Crystal record: PbCaTi2O6 (R3m)

PbCaTi2O6 was modelled from BaCaTi2O6 (R3m; itself made from BaTiO3 by substitution) by replacing Ba by Pb.

Method
Structure relaxed by PBEsol in the program Quantum ESPRESSO. Also run on that structure: MS2 (VASP) and optB86b-vdW (VASP). Relaxed separately: the machine-learned potential MACE-MPA-0.

Computing times, on virtual CPUs of a shared server
Method | k-points | One run
PBEsol (Quantum ESPRESSO) | 5×5×5 | 2.9 min on 1 CPU
optB86b-vdW (VASP) | 5×5×5 | not given
MS2 (VASP) | 5×5×5 | not given
MACE-MPA-0 | n/a | under 1 s on 1 CPU
One run is the wall time to compute the 10-atom cell from scratch, at fixed geometry with those k-points, plus any analysis of its bands, orbitals and charges, which differs between methods.

A machine-learned potential finds that this structure, once disturbed, distorts and gains at least 15 meV per atom. Spin-orbit coupling is left out of the properties listed below, though the crystal holds Pb. In PBEsol, the conduction edge lies off the points of symmetry and was only roughly located, which at times puts the electron mass 10% or more off. In PBEsol, the valence edge lies off the points of symmetry and was only roughly located, which at times puts the hole mass 10% or more off.

Structure
The crystal is trigonal (R3m). Its primitive cell in extended XYZ format, in Å:
10
Lattice="2.7478 1.5864 4.5553 -2.7478 1.5864 4.5553 0 -3.1729 4.5553" pbc="T T T"
O 1.347 -0.777 4.715
O -1.347 -0.777 4.715
O 0 1.555 4.715
O -1.395 0.805 2.425
O 1.395 0.805 2.425
O 0 -1.611 2.425
Ca 0 0 6.573
Ti 0 0 10.194
Ti 0 0 3.359
Pb 0 0 13.513

Ca has 3 O at 2.42 Å; Ti has 6 O at 1.86 to 2.06 Å.

Properties
Property | Method and value
Band gap (eV) | PBEsol gives 2.43, MS2 gives 2.67, optB86b-vdW gives 2.45
Formation energy (eV/atom) | PBEsol gives −2.802, MACE-MPA-0 gives −2.849
Volume per atom (Å³) | PBEsol gives 11.91, MACE-MPA-0 gives 12.48
Harmonic-mean electron mass (m_e) | PBEsol gives 1.258, optB86b-vdW gives 1.143
Harmonic-mean hole mass (m_e) | PBEsol gives 1.08

In PBEsol the valence edge is mainly O p and Pb s; the conduction edge is mainly Ti d. In VASP, PBEsol gives a harmonic-mean electron mass of 1.077 m_e.

Stability
At 0 K, MACE-MPA-0 finds it unstable, with imaginary vibration at the zone centre (down to 141i cm⁻¹).